Relaxed structures: HfSe2

Biaxial strain was applied to HfSe2 in the (0001) plane. Positive strain is tensile. The atoms and the rest of the lattice relaxed, so that the only stress is the imposed one.

HfSe2 (P-3m1), -0.75% biaxial strain in the (0001) plane, relaxed in PBE+D3(BJ) (GPAW):
{"group": "P-3m1", "cell": {"a": 3.687, "c": 6.084}, "sites": [["Hf", "1a", 0, 0, 0], ["Se", "2d", "1/3", "2/3", 0.263]]}

HfSe2 (P-3m1), +0.75% biaxial strain in the (0001) plane, relaxed in PBE+D3(BJ) (GPAW):
{"group": "P-3m1", "cell": {"a": 3.743, "c": 6.049}, "sites": [["Hf", "1a", 0, 0, 0], ["Se", "2d", "1/3", "2/3", 0.2606]]}

HfSe2 (P-3m1), +1.5% biaxial strain in the (0001) plane, other dimensions held, relaxed in PBE+D3(BJ) (GPAW):
{"group": "P-3m1", "cell": {"a": 3.771, "c": 6.067}, "sites": [["Hf", "1a", 0, 0, 0], ["Se", "2d", "1/3", "2/3", 0.258]]}
